Relaxed structures: SbInO3

In SbInO3, every O atom was replaced by S or Se. Each began in the structure of SbInO3, and the atoms and the lattice relaxed within its symmetry.

SbInO3 (R3c), relaxed in vdW-DF (SIESTA):
{"group": "R3c", "cell": {"a": 6.012, "c": 15.282}, "sites": [["In", "6a", 0, 0, 0.2814], ["O", "18b", 0.0412, 0.4356, 0.0612], ["Sb", "6a", 0, 0, 0.4889]]}

SbInS3 (R3c), relaxed in HSE12s (VASP):
{"group": "R3c", "cell": {"a": 6.909, "c": 18.473}, "sites": [["In", "6a", 0, 0, 0.2111], ["S", "18b", 0.0786, 0.3631, 0.2714], ["Sb", "6a", 0, 0, 0.0207]]}

SbInS3 (R3c), relaxed in HSE06 (VASP):
{"group": "R3c", "cell": {"a": 6.923, "c": 18.481}, "sites": [["In", "6a", 0, 0, 0.2112], ["S", "18b", 0.0771, 0.363, 0.2715], ["Sb", "6a", 0, 0, 0.0203]]}

SbInS3 (R3c), relaxed in vdW-DF (SIESTA):
{"group": "R3c", "cell": {"a": 7.099, "c": 18.471}, "sites": [["In", "6a", 0, 0, 0.2846], ["S", "18b", 0.031, 0.3007, 0.3935], ["Sb", "6a", 0, 0, 0.4889]]}

SbInSe3 (R3c), relaxed in r2SCAN (our DFT code):
{"group": "R3c", "cell": {"a": 7.212, "c": 19.217}, "sites": [["In", "6a", 0, 0, 0.2098], ["Sb", "6a", 0, 0, 0.0185], ["Se", "18b", 0.0603, 0.3605, 0.2726]]}

SbInSe3 (R3c), relaxed in HSE12s (VASP):
{"group": "R3c", "cell": {"a": 7.19, "c": 19.285}, "sites": [["In", "6a", 0, 0, 0.2104], ["Sb", "6a", 0, 0, 0.0204], ["Se", "18b", 0.0658, 0.362, 0.2717]]}

SbInSe3 (R3c), relaxed in HSE06 (VASP):
{"group": "R3c", "cell": {"a": 7.209, "c": 19.317}, "sites": [["In", "6a", 0, 0, 0.2103], ["Sb", "6a", 0, 0, 0.0202], ["Se", "18b", 0.0648, 0.3618, 0.2719]]}

SbInSe3 (R3c), relaxed in vdW-DF (SIESTA):
{"group": "R3c", "cell": {"a": 7.434, "c": 19.501}, "sites": [["In", "6a", 0, 0, 0.2859], ["Sb", "6a", 0, 0, 0.4882], ["Se", "18b", 0.0251, 0.3019, 0.3933]]}
